Relaxed structures: La3CoGa3Ge2

Films of La3CoGa3Ge2 with (10-10) faces were cut to different thicknesses. Each has the bulk's composition, and bare surfaces. Indices refer to the conventional cell of the ordered crystal (P-62m). The in-plane lattice was held at the bulk's, and all atoms relaxed.

La3CoGa3Ge2 (P-62m), spin-polarized, relaxed in PBEsol:
{"group": "P-62m", "cell": {"a": 7.163, "c": 4.29}, "sites": [["Co", "1b", 0, 0, 0.5], ["Ga", "3f", 0, 0.7797, 0], ["Ge", "2c", "1/3", "2/3", 0], ["La", "3g", 0, 0.3952, 0.5]]}

The (10-10) surface of La3CoGa3Ge2 (P-62m), 6.2 Å film, spin-polarized, relaxed in r2SCAN:
9
Lattice="7.2834 0 0 0 4.3321 0 0 0 17.9066" pbc="T T F"
La 4.989 0 6.477
Ge 7.043 2.166 6.873
Ga 2.978 2.166 7.695
La 0.771 0 8.953
Co 3.785 0 8.953
Ga 5.482 2.166 8.953
Ga 2.978 2.166 10.211
Ge 7.043 2.166 11.034
La 4.989 0 11.43

The (10-10) surface of La3CoGa3Ge2 (P-62m), 6.2 Å film, spin-polarized, relaxed in PBEsol:
9
Lattice="7.1627 0 0 0 4.2897 0 0 0 17.9066" pbc="T T F"
La 4.846 0 6.564
Ge 7.019 2.145 6.865
Ga 2.833 2.145 7.688
La 0.711 0 8.953
Co 3.896 0 8.953
Ga 5.394 2.145 8.953
Ga 2.833 2.145 10.218
Ge 7.019 2.145 11.042
La 4.846 0 11.343

The (10-10) surface of La3CoGa3Ge2 (P-62m), 12.4 Å film, spin-polarized, relaxed in r2SCAN:
18
Lattice="7.2834 0 0 0 4.3321 0 0 0 24.1096" pbc="T T F"
La 4.889 0 6.552
Ge 6.926 2.166 6.831
Ga 3.136 2.166 8.026
La 0.839 0 8.722
Ga 5.511 2.166 8.942
Co 3.753 0 9.289
Ga 2.708 2.166 10.514
Ge 7.257 2.166 10.943
La 5.039 0 11.403
La 1.397 0 12.707
Ge 3.615 2.166 13.166
Ga 6.35 2.166 13.596
Co 0.112 0 14.821
Ga 1.87 2.166 15.168
La 4.481 0 15.387
Ga 6.778 2.166 16.084
Ge 3.284 2.166 17.279
La 1.247 0 17.558

The (10-10) surface of La3CoGa3Ge2 (P-62m), 12.4 Å film, spin-polarized, relaxed in PBEsol:
18
Lattice="7.1627 0 0 0 4.2897 0 0 0 24.1096" pbc="T T F"
La 4.869 0 6.619
Ge 6.943 2.145 6.939
Ga 2.924 2.145 7.846
La 0.773 0 8.881
Ga 5.308 2.145 8.991
Co 3.692 0 9.208
Ga 2.767 2.145 10.448
Ge 7.139 2.145 10.991
La 4.98 0 11.439
La 1.398 0 12.67
Ge 3.558 2.145 13.118
Ga 6.348 2.145 13.661
Co 0.111 0 14.901
Ga 1.727 2.145 15.118
La 4.355 0 15.228
Ga 6.505 2.145 16.264
Ge 3.362 2.145 17.17
La 1.288 0 17.491

The (10-10) surface of La3CoGa3Ge2 (P-62m), 18.6 Å film, spin-polarized, relaxed in r2SCAN:
27
Lattice="7.2834 0 0 0 4.3321 0 0 0 30.3125" pbc="T T F"
La 4.915 0 6.483
Ge 6.946 2.166 6.743
Ga 3.217 2.166 8.006
La 0.891 0 8.625
Ga 5.588 2.166 8.887
Co 3.791 0 9.249
Ga 2.717 2.166 10.47
Ge 0.014 2.166 10.872
La 5.075 0 11.341
La 1.352 0 12.657
Ge 3.561 2.166 13.067
Ga 6.409 2.166 13.799
La 4.328 0 15.156
Co 7.212 0 15.156
Ga 1.478 2.166 15.156
Ga 6.409 2.166 16.514
Ge 3.561 2.166 17.246
La 1.352 0 17.655
La 5.075 0 18.972
Ge 0.014 2.166 19.44
Ga 2.717 2.166 19.842
Co 3.791 0 21.064
Ga 5.588 2.166 21.426
La 0.891 0 21.688
Ga 3.217 2.166 22.307
Ge 6.946 2.166 23.57
La 4.915 0 23.83

The (10-10) surface of La3CoGa3Ge2 (P-62m), 18.6 Å film, spin-polarized, relaxed in PBEsol:
27
Lattice="7.1627 0 0 0 4.2897 0 0 0 30.3125" pbc="T T F"
La 4.866 0 6.621
Ge 6.937 2.145 6.933
Ga 2.943 2.145 7.859
La 0.784 0 8.867
Ga 5.329 2.145 9.006
Co 3.689 0 9.236
Ga 2.766 2.145 10.449
Ge 0.003 2.145 11.001
La 5.003 0 11.439
La 1.393 0 12.695
Ge 3.549 2.145 13.115
Ga 6.364 2.145 13.784
La 4.322 0 15.156
Co 7.151 0 15.156
Ga 1.552 2.145 15.156
Ga 6.364 2.145 16.529
Ge 3.549 2.145 17.197
La 1.393 0 17.617
La 5.003 0 18.873
Ge 0.003 2.145 19.312
Ga 2.766 2.145 19.863
Co 3.689 0 21.077
Ga 5.329 2.145 21.306
La 0.784 0 21.446
Ga 2.943 2.145 22.454
Ge 6.937 2.145 23.379
La 4.866 0 23.691
